SbAlSe3 (R3m)

SbAlSe3 was modelled from BiInSe3 (R3m) by replacing In by Al, then replacing Bi by Sb.

How was it computed?
HSE06+D3: hybrid DFT (VASP), gave the structure
r2SCAN+D3(BJ): meta-GGA DFT (our DFT code), relaxed for itself
MACE-MPA-0+D3(BJ): machine-learned potential, relaxed for itself

Computing times, on virtual CPUs of a shared AMD EPYC server
Method | k-points | One run
HSE06+D3 (VASP) | 3×3×3 | not given
r2SCAN+D3(BJ) (our DFT code) | 7×7×7 | 52 s on 1 CPU
TASK (VASP) | 7×7×7 | not given
r2SCAN+rVV10 (VASP) | 7×7×7 | not given
DD-RSH-CAM (VASP) | 4×4×4 | not given
MACE-MPA-0+D3(BJ) | n/a | under 1 s on 1 CPU
One run is the wall time to compute the 5-atom cell from scratch, at fixed geometry with those k-points, plus any analysis of its bands, orbitals and charges, which differs between methods. One run of DD-RSH-CAM (VASP) leaves out the run for its permittivity. Semilocal runs correct the energies, forces and stresses of HSE06+D3 (VASP) for a coarse k-mesh, and a single run's time leaves them out.

Spin-orbit coupling is left out of the properties listed below, though the crystal holds Sb. HSE06+D3 (VASP): In tests on layered crystals, this functional mostly had a layer's own lattice within 1%, but put the layers 2 to 3% too far apart. The HSE06+D3 k-mesh is coarse, which can put its gap about 0.1 eV off.

Where are the atoms?
The crystal is trigonal (R3m). Its primitive cell in fractional coordinates:
a, b, c = 3.814, 3.814, 9.75 Å; α, β, γ = 90°, 101.28°, 120°
Se 0.2226 0.6113 0.8338
Se 0.8094 0.4047 0.2141
Se 0.3373 0.1687 0.506
Al 0.5871 0.7936 0.3807
Sb 0.0004 0.0002 0.0006

What does the calculation predict?
Property | Method and value
Band gap (eV) | HSE06+D3 gives 0.93, r2SCAN+D3(BJ) gives 0.65
Formation energy (eV/atom) | r2SCAN+D3(BJ) gives −0.575, MACE-MPA-0+D3(BJ) gives −0.548
Volume per atom (Å³) | HSE06+D3 gives 23.93, r2SCAN+D3(BJ) gives 23.96, MACE-MPA-0+D3(BJ) gives 23.44
Bulk modulus (GPa) | MACE-MPA-0+D3(BJ) gives 31
Harmonic-mean electron mass (m_e) | r2SCAN+D3(BJ) gives 0.302
Harmonic-mean hole mass (m_e) | r2SCAN+D3(BJ) gives 0.45

In HSE06+D3 the gap is indirect. Local-orbital LDA in the program CP2K disagrees on the band gap, giving 0.20 eV. OptB86b-vdW in the program VASP disagrees on the band gap, giving 0.40 eV. RPA@r2SCAN in the program VASP has no result, as it didn't converge within the allowed steps. The cohesive energies that follow leave out zero-point motion and spin-orbit coupling. Auxiliary-field quantum Monte Carlo (AFQMC, in our DFT code with VASP) gives a cohesive energy of 3.44 ± 0.06 eV/atom at the HSE06+D3 geometry, while PBEsol gives 3.69, r2SCAN gives 3.30, Hartree-Fock gives 1.35 and the RPA on Hartree-Fock's orbitals gives 2.94.

What is known of its stability?
At 0 K, HSE06+D3 finds no imaginary vibration at the zone centre.